Relaxed structures: TiSi

In strained TiSi, one Si atom in 16 was replaced by As or In. All runs used one cell of 32 atoms, in which the atoms and the lattice normal to the strained plane relaxed.

As substituting for Si in TiSi (Cmmm), under +0.8% of biaxial strain in the (010) plane, 1 in 16, relaxed in PBEsol (GPAW):
{"group": "Fmmm", "cell": {"a": 8.284, "b": 14.639, "c": 15.264}, "sites": [["As", "4a", 0, 0, 0], ["Si", "4b", 0, 0, 0.5], ["Si", "8c", 0, 0.25, 0.25], ["Si", "8h", 0, 0.2479, 0.5], ["Si", "8i", 0, 0, 0.2472], ["Si", "16k", 0.25, 0.1249, 0.25], ["Si", "16o", 0.2335, 0.1269, 0.5], ["Ti", "16j", 0.25, 0.25, 0.1254], ["Ti", "16m", 0, 0.1248, 0.3717], ["Ti", "16m", 0, 0.1258, 0.1232], ["Ti", "16n", 0.2459, 0, 0.375]]}

In substituting for Si in TiSi (Cmmm), under +0.8% of biaxial strain in the (010) plane, 1 in 16, relaxed in PBEsol (GPAW):
{"group": "Fmmm", "cell": {"a": 8.271, "b": 14.639, "c": 15.264}, "sites": [["In", "4b", 0, 0, 0.5], ["Si", "4a", 0, 0, 0], ["Si", "8c", 0, 0.25, 0.25], ["Si", "8h", 0, 0.2495, 0.5], ["Si", "8i", 0, 0, 0.2507], ["Si", "16k", 0.25, 0.1261, 0.25], ["Si", "16o", 0.2428, 0.1264, 0], ["Ti", "16j", 0.25, 0.25, 0.1252], ["Ti", "16m", 0, 0.1255, 0.1259], ["Ti", "16m", 0, 0.1302, 0.3704], ["Ti", "16n", 0.2481, 0, 0.1277]]}
